Relaxed structures: Ga3P2As

One point defect at a time was put into Ga3P2As: P vacancy; Ga vacancy (next to 2 As and 2 P); Ga vacancy (next to 4 P). The perfect cell has 30 atoms. Its lattice was held, and the atoms relaxed.

A neutral P vacancy in Ga3P2As (I-4m2), 30-atom cell, spin-polarized, relaxed in PBEsol (VASP):
29
Lattice="3.8966 7.7931 0 7.7931 -3.8966 0 -1.9483 5.8449 -8.2602" pbc="T T T"
Ga 1.954 5.834 -8.242
Ga 5.839 9.752 -8.242
P 5.886 3.964 -7.008
P 1.907 11.622 -7.008
P 1.948 3.897 -6.908
P 1.965 7.798 -6.908
P 5.828 7.789 -6.908
Ga -0.036 3.839 -5.601
Ga 7.795 3.899 -5.595
Ga 3.933 3.955 -5.601
Ga 7.791 7.791 -5.595
Ga 3.897 7.793 -5.479
As 7.802 1.911 -4.161
As 3.887 1.986 -4.161
As 7.793 5.845 -4.14
As 3.776 5.806 -4.016
As 4.017 9.78 -4.016
Ga 5.845 1.948 -2.752
Ga 9.76 5.814 -2.705
Ga 5.827 5.876 -2.705
Ga 2.106 2.188 -2.443
Ga 1.791 5.606 -2.443
P 5.831 0.003 -1.39
P 5.858 3.893 -1.39
P 1.969 0.045 -1.345
P 9.721 3.851 -1.345
Ga 7.844 0.108 -0.154
Ga 3.846 3.789 -0.154
Ga 3.897 7.793 -0.017

A neutral Ga vacancy (next to 2 As and 2 P) in Ga3P2As (I-4m2), 30-atom cell, relaxed in PBEsol (VASP):
29
Lattice="3.8966 7.7931 0 7.7931 -3.8966 0 -1.9483 5.8449 -8.2602" pbc="T T T"
Ga 5.863 2.04 -8.235
Ga 1.93 5.753 -8.235
Ga 5.829 5.788 -8.204
Ga 1.948 9.741 -8.243
Ga 5.861 9.798 -8.204
P 1.94 7.753 -6.922
P 5.845 7.793 -6.908
P 1.957 11.73 -6.922
P 2.087 3.887 -6.795
P 5.706 3.906 -6.795
Ga 0.052 3.866 -5.623
Ga 7.741 3.927 -5.623
Ga 3.889 7.617 -5.575
Ga 7.8 7.969 -5.575
As 3.907 2.377 -4.251
As 3.886 5.416 -4.251
As 7.793 1.948 -4.125
As 7.789 5.937 -4.137
As 3.901 9.649 -4.137
Ga 2.009 1.972 -2.722
Ga 5.799 1.99 -2.698
Ga 1.994 5.803 -2.698
Ga 5.784 5.821 -2.722
Ga 9.741 5.845 -2.672
P 1.948 0 -1.387
P 5.832 0.018 -1.345
P 1.927 3.875 -1.315
P 5.866 3.918 -1.315
P 9.755 3.878 -1.345

A neutral Ga vacancy (next to 4 P) in Ga3P2As (I-4m2), 30-atom cell, spin-polarized, relaxed in PBEsol (VASP):
{"group": "I-4", "cell": {"a": 8.713, "c": 16.52}, "sites": [["As", "2d", 0, 0.5, 0.75], ["As", "8g", 0.1019, 0.201, 0.25], ["Ga", "4e", 0, 0, 0.3376], ["Ga", "8g", 0.0936, 0.704, 0.8411], ["Ga", "8g", 0.1006, 0.7058, 0.1588], ["Ga", "8g", 0.1054, 0.6978, 0.5022], ["P", "4f", 0, 0.5, 0.081], ["P", "8g", 0.0932, 0.1851, 0.9261], ["P", "8g", 0.0998, 0.2009, 0.5815]]}
